Relaxed structures: CdGeP2

In CdGeP2, every Cd atom was replaced by Sn or Pb. Each began in the structure of CdGeP2, and the atoms and the lattice relaxed within its symmetry.

CdGeP2 (I-42d), relaxed in rev-vdW-DF2 (CP2K):
{"group": "I-42d", "cell": {"a": 5.82, "c": 10.977}, "sites": [["Cd", "4a", 0, 0, 0], ["Ge", "4b", 0, 0, 0.5], ["P", "8d", 0.2184, 0.75, 0.625]]}

SnGeP2 (I-42d), unstable to distortion according to a learned potential, relaxed in HSE06 (our DFT code):
{"group": "I-42d", "cell": {"a": 6.652, "c": 8.146}, "sites": [["Ge", "4b", 0, 0, 0.5], ["P", "8d", 0.1923, 0.75, 0.625], ["Sn", "4a", 0, 0, 0]]}

SnGeP2 (I-42d), unstable to distortion according to a learned potential, relaxed in rev-vdW-DF2 (CP2K):
{"group": "I-42d", "cell": {"a": 6.753, "c": 8.258}, "sites": [["Ge", "4b", 0, 0, 0.5], ["P", "8d", 0.194, 0.75, 0.625], ["Sn", "4a", 0, 0, 0]]}

PbGeP2 (I-42d), unstable to distortion according to a learned potential, relaxed in HISS (our DFT code):
{"group": "I-42d", "cell": {"a": 6.732, "c": 8.326}, "sites": [["Ge", "4b", 0, 0, 0.5], ["P", "8d", 0.1758, 0.75, 0.625], ["Pb", "4a", 0, 0, 0]]}

PbGeP2 (I-42d), unstable to distortion according to a learned potential, relaxed in HSE06 (our DFT code):
{"group": "I-42d", "cell": {"a": 6.777, "c": 8.291}, "sites": [["Ge", "4b", 0, 0, 0.5], ["P", "8d", 0.1771, 0.75, 0.625], ["Pb", "4a", 0, 0, 0]]}

PbGeP2 (I-42d), unstable to distortion according to a learned potential, relaxed in rev-vdW-DF2 (CP2K):
{"group": "I-42d", "cell": {"a": 6.875, "c": 8.309}, "sites": [["Ge", "4b", 0, 0, 0.5], ["P", "8d", 0.1796, 0.75, 0.625], ["Pb", "4a", 0, 0, 0]]}

PbGeP2 (I-42d), held on the lattice of CdGeP2, relaxed in HSE06 (our DFT code):
{"group": "I-42d", "cell": {"a": 5.762, "c": 10.839}, "sites": [["Ge", "4b", 0, 0, 0.5], ["P", "8d", 0.1813, 0.75, 0.625], ["Pb", "4a", 0, 0, 0]]}

PbGeP2 (I-42d), held on the lattice of CdGeP2, relaxed in rev-vdW-DF2 (CP2K):
{"group": "I-42d", "cell": {"a": 5.82, "c": 10.975}, "sites": [["Ge", "4b", 0, 0, 0.5], ["P", "8d", 0.1838, 0.75, 0.625], ["Pb", "4a", 0, 0, 0]]}
